Computed properties of MgCd2Cl6 (C2/m)

The starting structure is a calculated one from the Alexandria database (agm005587283).

Structure relaxed by r2SCAN+D3(BJ) in our DFT code. Relaxed separately: the hybrid HSE06+D3(BJ) (our DFT code) and rVV10 (our DFT code).

Computing times, on virtual CPUs of a shared AMD EPYC server
Method | k-points | One run
r2SCAN+D3(BJ) (our DFT code) | 7×4×7 | 1.7 min on 1 CPU
r2SCAN+D3(BJ) (VASP) | 7×4×7 | not given
rVV10 (our DFT code) | 7×4×7 | 60 s on 1 CPU
TASK (GPAW) | 7×4×7 | not given
TASK (VASP) | 7×4×7 | not given
RS-DDH (VASP) | 4×2×4 | not given
HSE06+D3(BJ) (our DFT code) | 4×2×4 | 78 s on 1 CPU
One run is the wall time to compute the 9-atom cell from scratch, at fixed geometry with those k-points, plus any analysis of its bands, orbitals and charges, which differs between methods. One run of RS-DDH (VASP) leaves out the run for its permittivity. Semilocal runs correct the energies, forces and stresses of HSE06+D3(BJ) (our DFT code) for a coarse k-mesh, and a single run's time leaves them out.

HSE06+D3(BJ) (our DFT code): In tests on layered crystals, this functional made a layer's own lattice about 1% too small, and put the layers about 3% too close. The HSE06+D3(BJ) k-mesh is coarse, which can put its gap about 0.05 eV off.

The crystal is monoclinic (C2/m). Its primitive cell in POSCAR format:
MgCd2Cl6
1.0
0 3.7603 0
-1.5731 0 7.1467
7.9738 -1.8801 0.3041
Mg Cl Cd
1 6 2
Direct
0 0 0
0.1595 0.0781 0.319
0.8405 0.9219 0.681
0.1671 0.5818 0.3342
0.8329 0.4182 0.6658
0.502 0.7686 0.004
0.498 0.2314 0.996
0.335 0.6691 0.67
0.665 0.3309 0.33

At 0 K, r2SCAN+D3(BJ) finds no imaginary vibration at the zone centre.

Property | Method and value
Band gap (eV) | r2SCAN+D3(BJ) gives 4.46, HSE06+D3(BJ) gives 5.23, rVV10 gives 3.35
Formation energy (eV/atom) | r2SCAN+D3(BJ) gives −1.676, HSE06+D3(BJ) gives −1.571, rVV10 gives −1.546
Volume per atom (Å³) | r2SCAN+D3(BJ) gives 24.01, HSE06+D3(BJ) gives 23.50, rVV10 gives 24.40
Bulk modulus (GPa) | HSE06+D3(BJ) gives 24, rVV10 gives 25
Harmonic-mean electron mass (m_e) | r2SCAN+D3(BJ) gives 0.433, HSE06+D3(BJ) gives 0.402, rVV10 gives 0.383

In r2SCAN+D3(BJ) the gap is indirect; the valence edge is mainly Cl p. Local-orbital PBEsol+D3(BJ) in the program GPAW disagrees on the harmonic-mean electron mass, giving 0.781 m_e. TASK in the program VASP disagrees on the harmonic-mean electron mass, giving 0.629 m_e.